Relaxed structures: Na2CdCl4

One point defect at a time was put into Na2CdCl4: Na vacancy; Cl interstitial. The perfect cell has 28 atoms. Its lattice was held, and the atoms relaxed.

Na2CdCl4 (Pbam), relaxed in PBEsol (VASP):
{"group": "Pbam", "cell": {"a": 6.984, "b": 11.831, "c": 3.919}, "sites": [["Cd", "2a", 0, 0, 0], ["Cl", "4g", 0.1244, 0.2047, 0], ["Cl", "4h", 0.2464, 0.9561, 0.5], ["Na", "4h", 0.0903, 0.6826, 0.5]]}

A neutral Na vacancy in Na2CdCl4 (Pbam), 28-atom cell, spin-polarized, relaxed in PBEsol (VASP):
27
Lattice="0 0 7.8382 6.9836 0 3.9191 0 11.8314 0" pbc="T T T"
Na 2.846 2.261 1.96
Cl 1.872 5.199 1.96
Cl 1.757 11.413 1.96
Cl 6.077 9.483 3.828
Cl 0.867 2.416 3.929
Cd 3.459 5.938 3.925
Cd 0.016 11.817 3.919
Cl 4.382 3.52 3.953
Cl 2.602 8.308 3.952
Cl 5.284 0.542 5.879
Na 2.872 2.142 5.879
Na 6.377 3.83 5.879
Cl 1.742 5.325 5.879
Cl 5.154 6.467 5.879
Na 0.605 8.054 5.879
Na 4.272 9.418 5.879
Cl 1.748 11.315 5.879
Cl 0.867 2.416 7.828
Cl 4.382 3.52 7.804
Cd 3.459 5.938 7.832
Cl 2.602 8.308 7.805
Cd 0.016 11.817 7.838
Cl 6.077 9.483 7.929
Cl 5.295 0.649 9.798
Na 6.332 3.739 9.798
Cl 5.196 6.433 9.798
Na 4.001 9.646 9.798

A neutral Cl interstitial in Na2CdCl4 (Pbam), 28-atom cell, spin-polarized, relaxed in PBEsol (VASP):
29
Lattice="0 0 7.8382 6.9836 0 3.9191 0 11.8314 0" pbc="T T T"
Na 0.609 8.068 1.942
Na 2.877 2.127 1.977
Cl 1.716 11.283 1.959
Cl 1.872 5.291 2.201
Cl 0.856 2.389 3.919
Cl 4.407 3.47 3.919
Cd 3.744 5.982 3.919
Cl 2.628 8.328 3.919
Cl 6.073 9.421 3.919
Cd 6.98 11.818 3.919
Cl 1.872 5.291 5.637
Cl 5.261 0.522 5.879
Na 2.877 2.127 5.861
Na 6.362 3.729 5.855
Na 0.609 8.068 5.896
Na 4.101 9.671 5.886
Cl 1.716 11.283 5.88
Cl 5.087 6.545 6.072
Cl 0.918 2.379 7.838
Cl 4.329 3.514 7.838
Cd 3.236 5.843 7.838
Cl 0.048 5.862 7.838
Cl 2.571 8.331 7.838
Cl 6.109 9.412 7.838
Cd 6.982 11.813 7.838
Cl 5.087 6.545 9.605
Cl 5.261 0.522 9.797
Na 6.362 3.729 9.821
Na 4.101 9.671 9.79
